Relaxed structures: MgTaIr2

One point defect at a time was put into MgTaIr2: Ta-on-Mg antisite; Ir vacancy; Mg-on-Ir antisite. The perfect cell has 32 atoms. Its lattice was held, and the atoms relaxed.

A neutral Ta-on-Mg antisite in MgTaIr2 (P4/mmm), 32-atom cell, relaxed in r2SCAN (VASP):
{"group": "I4/mmm", "cell": {"a": 8.529, "c": 13.75}, "sites": [["Ir", "16n", 0, 0.2458, 0.1231], ["Ir", "16n", 0, 0.2524, 0.3726], ["Mg", "2b", 0, 0, 0.5], ["Mg", "4c", 0, 0.5, 0], ["Mg", "8h", 0.2456, 0.2456, 0.5], ["Ta", "2a", 0, 0, 0], ["Ta", "4d", 0, 0.5, 0.25], ["Ta", "4e", 0, 0, 0.2534], ["Ta", "8f", 0.25, 0.25, 0.25]]}

A neutral Ta-on-Mg antisite in MgTaIr2 (P4/mmm), 32-atom cell, relaxed in PBEsol (VASP):
{"group": "I4/mmm", "cell": {"a": 8.464, "c": 13.796}, "sites": [["Ir", "16n", 0, 0.246, 0.1232], ["Ir", "16n", 0, 0.2523, 0.3722], ["Mg", "2b", 0, 0, 0.5], ["Mg", "4c", 0, 0.5, 0], ["Mg", "8h", 0.2454, 0.2454, 0.5], ["Ta", "2a", 0, 0, 0], ["Ta", "4d", 0, 0.5, 0.25], ["Ta", "4e", 0, 0, 0.2528], ["Ta", "8f", 0.25, 0.25, 0.25]]}

A neutral Ir vacancy in MgTaIr2 (P4/mmm), 32-atom cell, relaxed in r2SCAN (VASP):
{"group": "I4mm", "cell": {"a": 8.529, "c": 13.75}, "sites": [["Ir", "2a", 0, 0, 0.3637], ["Ir", "2a", 0, 0, 0.6313], ["Ir", "2a", 0, 0, 0.8677], ["Ir", "4b", 0, 0.5, 0.1257], ["Ir", "4b", 0, 0.5, 0.3718], ["Ir", "8c", 0.2489, 0.2489, 0.8731], ["Ir", "8c", 0.2494, 0.2494, 0.6311], ["Mg", "8d", 0, 0.2448, 0.0026], ["Mg", "8d", 0, 0.2488, 0.4994], ["Ta", "8d", 0, 0.2479, 0.2464], ["Ta", "8d", 0, 0.2534, 0.7512]]}

A neutral Ir vacancy in MgTaIr2 (P4/mmm), 32-atom cell, relaxed in PBEsol (VASP):
{"group": "I4mm", "cell": {"a": 8.464, "c": 13.796}, "sites": [["Ir", "2a", 0, 0, 0.3653], ["Ir", "2a", 0, 0, 0.6311], ["Ir", "2a", 0, 0, 0.8679], ["Ir", "4b", 0, 0.5, 0.1258], ["Ir", "4b", 0, 0.5, 0.3722], ["Ir", "8c", 0.2487, 0.2487, 0.6304], ["Ir", "8c", 0.2494, 0.2494, 0.8728], ["Mg", "8d", 0, 0.2443, 0.0029], ["Mg", "8d", 0, 0.2488, 0.4992], ["Ta", "8d", 0, 0.2478, 0.2464], ["Ta", "8d", 0, 0.2538, 0.7512]]}

A neutral Mg-on-Ir antisite in MgTaIr2 (P4/mmm), 32-atom cell, relaxed in r2SCAN (VASP):
{"group": "I4mm", "cell": {"a": 8.529, "c": 13.75}, "sites": [["Ir", "2a", 0, 0, 0.3654], ["Ir", "2a", 0, 0, 0.6244], ["Ir", "2a", 0, 0, 0.8776], ["Ir", "4b", 0, 0.5, 0.1279], ["Ir", "4b", 0, 0.5, 0.3724], ["Ir", "8c", 0.2466, 0.2466, 0.13], ["Ir", "8c", 0.2489, 0.2489, 0.8741], ["Mg", "2a", 0, 0, 0.1147], ["Mg", "8d", 0, 0.2485, 0.5006], ["Mg", "8d", 0, 0.2602, 0.997], ["Ta", "8d", 0, 0.2452, 0.749], ["Ta", "8d", 0, 0.2555, 0.2536]]}

A neutral Mg-on-Ir antisite in MgTaIr2 (P4/mmm), 32-atom cell, relaxed in PBEsol (VASP):
{"group": "I4mm", "cell": {"a": 8.464, "c": 13.796}, "sites": [["Ir", "2a", 0, 0, 0.3659], ["Ir", "2a", 0, 0, 0.6239], ["Ir", "2a", 0, 0, 0.8774], ["Ir", "4b", 0, 0.5, 0.1278], ["Ir", "4b", 0, 0.5, 0.3727], ["Ir", "8c", 0.2466, 0.2466, 0.1297], ["Ir", "8c", 0.249, 0.249, 0.8739], ["Mg", "2a", 0, 0, 0.1167], ["Mg", "8d", 0, 0.2485, 0.5004], ["Mg", "8d", 0, 0.2595, 0.9971], ["Ta", "8d", 0, 0.2447, 0.7487], ["Ta", "8d", 0, 0.2566, 0.254]]}
